Relaxed structures: Ag3In

Films of Ag3In with (111) faces were cut to different thicknesses. Each has the bulk's composition, and bare surfaces. The in-plane lattice was held at the bulk's, and all atoms relaxed.

The (111) surface of Ag3In (Pm-3m), 4.8 Å film, relaxed in PBEsol (GPAW):
8
Lattice="5.8472 0 0 -2.9236 5.0639 0 0 0 15.3891" pbc="T T F"
In 0 3.376 6.352
Ag 1.457 0.841 6.493
Ag 4.39 0.841 6.493
Ag 2.924 3.381 6.493
Ag 0 1.682 8.897
Ag -1.467 4.223 8.897
Ag 1.467 4.223 8.897
In 2.924 1.688 9.037

The (111) surface of Ag3In (Pm-3m), 7.2 Å film, relaxed in PBEsol (GPAW):
12
Lattice="5.8472 0 0 -2.9236 5.0639 0 0 0 17.7782" pbc="T T F"
In 0 3.376 6.305
Ag 1.45 0.837 6.529
Ag 4.397 0.837 6.529
Ag 2.924 3.389 6.529
Ag 0 1.688 8.889
In 2.924 1.688 8.889
Ag -1.462 4.22 8.889
Ag 1.462 4.22 8.889
Ag -1.45 2.539 11.25
Ag 1.45 2.539 11.25
Ag 0 5.05 11.25
In 0 0 11.473

The (111) surface of Ag3In (Pm-3m), 9.6 Å film, relaxed in PBEsol (GPAW):
16
Lattice="5.8472 0 0 -2.9236 5.0639 0 0 0 20.1673" pbc="T T F"
In 0 3.376 6.263
Ag 1.444 0.834 6.517
Ag 4.403 0.834 6.517
Ag 2.924 3.397 6.517
Ag 0 1.7 8.897
In 2.924 1.688 8.852
Ag -1.451 4.214 8.897
Ag 1.451 4.214 8.897
In 0 0 11.315
Ag -1.451 2.538 11.271
Ag 1.451 2.538 11.271
Ag 0 5.052 11.271
Ag 1.48 0.854 13.65
Ag 4.367 0.854 13.65
Ag 2.924 3.355 13.65
In 0 3.376 13.904
